Relaxed structures: Mn3Ni2Si

One point defect at a time was put into Mn3Ni2Si: Ni vacancy; Si-on-Ni antisite; Ni interstitial. The perfect cell has 24 atoms. Its lattice was held, and the atoms relaxed.

Mn3Ni2Si (Fd-3m), spin-polarized, relaxed in PBEsol:
{"group": "Fd-3m", "origin": 2, "cell": {"a": 10.512}, "sites": [["Mn", "48f", 0.0657, 0.375, 0.375], ["Ni", "32e", 0.0384, 0.0384, 0.7116], ["Si", "16d", 0, 0, 0.5]]}

A neutral Ni vacancy in Mn3Ni2Si (Fd-3m), 24-atom cell, spin-polarized, relaxed in PBEsol:
{"group": "R3m", "cell": {"a": 7.433, "c": 18.208}, "sites": [["Mn", "9b", 0.0774, 0.5387, 0.2299], ["Mn", "9b", 0.0779, 0.5389, 0.4807], ["Mn", "9b", 0.205, 0.4099, 0.3532], ["Mn", "9b", 0.2082, 0.4164, 0.1004], ["Ni", "3a", 0, 0, 0.915], ["Ni", "9b", 0.1024, 0.5512, 0.8874], ["Ni", "9b", 0.2183, 0.4365, 0.6948], ["Si", "3a", 0, 0, 0.1248], ["Si", "9b", 0.1739, 0.3478, 0.9615]]}

A neutral Si-on-Ni antisite in Mn3Ni2Si (Fd-3m), 24-atom cell, spin-polarized, relaxed in PBEsol:
{"group": "R3m", "cell": {"a": 7.433, "c": 18.208}, "sites": [["Mn", "9b", 0.0751, 0.5375, 0.4798], ["Mn", "9b", 0.0808, 0.5404, 0.2302], ["Mn", "9b", 0.2046, 0.4092, 0.354], ["Mn", "9b", 0.2087, 0.4173, 0.101], ["Ni", "3a", 0, 0, 0.911], ["Ni", "9b", 0.105, 0.5525, 0.8904], ["Ni", "9b", 0.2185, 0.4371, 0.6961], ["Si", "3a", 0, 0, 0.126], ["Si", "3a", 0, 0, 0.3388], ["Si", "9b", 0.0122, 0.5061, 0.6233]]}
